Orthorhombic GeSn3Te3Se from first principles

GeSn3Te3Se was modelled from PbSn3Te4 (Cmmm) by replacing 25% of the Te by Se in an ordered pattern, then replacing Pb by Ge.

r2SCAN: meta-GGA DFT (our DFT code), gave the structure
HSE06: hybrid DFT (our DFT code), relaxed for itself
PBEsol: plane-wave DFT (our DFT code), relaxed for itself
PET-OMAD-S: machine-learned potential, relaxed for itself

Computing times, on virtual CPUs of a shared AMD EPYC server
Method | k-points | One run
r2SCAN (our DFT code) | 5×5×8 | 2.3 min on 1 CPU
PBEsol (our DFT code) | 5×5×8 | 86 s on 1 CPU
LAK (VASP) | 5×5×8 | not given
MS-PBEl (VASP) | 5×5×8 | not given
HSE06 (our DFT code) | 5×5×8 | 2.2 min on 8 CPUs
HISS (our DFT code) | 5×5×8 | 2.1 min on 8 CPUs
PET-OMAD-S | n/a | under 1 s on 1 CPU
One run is the wall time to compute the 8-atom cell from scratch, at fixed geometry with those k-points, plus any analysis of its bands, orbitals and charges, which differs between methods.

Spin-orbit coupling is left out of the properties listed below, though the crystal holds Te.

The crystal is orthorhombic, Amm2 (No. 38), with a = 4.326 Å, b = 12.389 Å, c = 9.156 Å. Its sites are Sn 2a (0, 0, 0.470), 4e (1/2, 0.2414, 0.242); Se 2b (1/2, 0, 0.271); Te 2b (1/2, 0, 0.776), 4d (0, 0.2435, 0.013); Ge 2a (0, 0, 0.975). Ge has 4 Te at 2.83 to 3.04 Å.

The polar vibrations of monochalcogenides of Ge, Sn or Pb are sensitive to the pseudopotential, the basis and, with a narrow gap or none, the k-mesh. Under one functional, two programs can differ on them by tens of cm⁻¹, and even on whether the cell is stable, so a difference between methods needn't come from the functional. At 0 K, r2SCAN finds no imaginary vibration at the zone centre.

Property | Method and value
Band gap (eV) | r2SCAN gives 0.12, HSE06 gives 0.21, PBEsol gives 0.00
Formation energy (eV/atom) | r2SCAN gives −0.226, HSE06 gives −0.232, PBEsol gives −0.259, PET-OMAD-S gives −0.264
Volume per atom (Å³) | r2SCAN gives 30.67, HSE06 gives 30.42, PBEsol gives 29.03, PET-OMAD-S gives 28.94
Bulk modulus (GPa) | PBEsol gives 42, PET-OMAD-S gives 40
Shear modulus (GPa) | PBEsol gives 25, PET-OMAD-S gives 19
Debye temperature from elasticity (K) | PBEsol gives 215, PET-OMAD-S gives 189
Highest TO phonon at Γ (cm⁻¹) | r2SCAN gives 165, PBEsol gives 152, PET-OMAD-S gives 153

The r2SCAN gap is so narrow that the bands may be crossed or inverted.